Relaxed structures: SnSi11

In SnSi11, every Sn atom was replaced by C, Ge or Pb. Each began in the structure of SnSi11, and the atoms and the lattice relaxed within its symmetry.

CSi11 (Cm), relaxed in PBE (VASP):
{"group": "Cm", "cell": {"a": 16.291, "b": 3.736, "c": 7.501, "beta": 103.33}, "sites": [["C", "2a", 0.4186, 0, 0.9582], ["Si", "2a", 0.0761, 0, 0.8], ["Si", "2a", 0.0809, 0, 0.2759], ["Si", "2a", 0.16, 0, 0.5853], ["Si", "2a", 0.1727, 0, 0.0779], ["Si", "2a", 0.2505, 0.5, 0.6378], ["Si", "2a", 0.259, 0.5, 0.1197], ["Si", "2a", 0.3318, 0.5, 0.4206], ["Si", "2a", 0.3527, 0.5, 0.9252], ["Si", "2a", 0.4182, 0, 0.4605], ["Si", "2a", 0.489, 0, 0.7783], ["Si", "2a", 0.4906, 0, 0.2107]]}

GeSi11 (Cm), held on the lattice of SnSi11, relaxed in PBE (VASP):
{"group": "Cm", "cell": {"a": 17.14, "b": 3.932, "c": 7.874, "beta": 103.29}, "sites": [["Ge", "2a", 0.0834, 0.5, 0.0416], ["Si", "2a", 0.0832, 0.5, 0.5417], ["Si", "2a", 0.1664, 0, 0.5834], ["Si", "2a", 0.1695, 0, 0.0845], ["Si", "2a", 0.2501, 0, 0.3763], ["Si", "2a", 0.2509, 0, 0.8742], ["Si", "2a", 0.3327, 0.5, 0.4172], ["Si", "2a", 0.334, 0.5, 0.9161], ["Si", "2a", 0.4158, 0.5, 0.2093], ["Si", "2a", 0.4164, 0.5, 0.7068], ["Si", "2a", 0.4986, 0, 0.2532], ["Si", "2a", 0.4989, 0, 0.7455]]}
